Computed properties of WSiGe (Pmmn)

WSiGe was built from WSi2 (I4/mmm) by making a 2 + 2 superlattice of Si and Ge (100) planes.

Method
PBE: plane-wave DFT (our DFT code), gave the structure
SevenNet-0: machine-learned potential, relaxed for itself
r2SCAN: meta-GGA DFT (VASP), at the PBE geometry

Computing times, on virtual CPUs of a shared Intel Xeon (Granite Rapids) server
Method | k-points | One run
PBE (our DFT code) | 10×5×4 | 2.1 min on 1 CPU
r2SCAN (VASP) | 10×5×4 | not given
SevenNet-0 | n/a | under 1 s on 1 CPU
One run is the wall time to compute the 12-atom cell from scratch, at fixed geometry with those k-points, plus any analysis of its bands, orbitals and charges, which differs between methods.

The density of states is a broadened average over interpolated bands, and can be 20% or more from the value at the Fermi level itself.

Properties
Property | Method and value
Formation energy (eV/atom) | PBE gives −0.116, SevenNet-0 gives −0.207
Volume per atom (Å³) | PBE gives 14.55, SevenNet-0 gives 14.55
Bulk modulus (GPa) | PBE gives 193, SevenNet-0 gives 176
Density of states within 0.4 eV of E_F (states/eV per atom) | PBE gives 0.22, r2SCAN gives 0.17
Shear modulus (GPa) | PBE gives 157, SevenNet-0 gives 51
Debye temperature from elasticity (K) | PBE gives 512, SevenNet-0 gives 299

It has no band gap in PBE, and the states at the Fermi level are mainly W d.

Stability
At 0 K, PBE finds no imaginary vibration at the zone centre.

Structure
The crystal is orthorhombic (Pmmn). Its primitive cell in extended XYZ format, in Å:
12
Lattice="0 3.2799 0 0 0 6.5934 8.0724 0 0" pbc="T T T"
Ge 5.374 0 6.561
Ge 1.337 1.64 1.681
Ge 2.699 0 6.561
Ge 6.735 1.64 1.681
Si 5.348 0 3.33
Si 1.312 1.64 4.911
Si 2.724 0 3.33
Si 6.76 1.64 4.911
W 0 0 6.534
W 0 0 3.352
W 4.036 1.64 1.708
W 4.036 1.64 4.889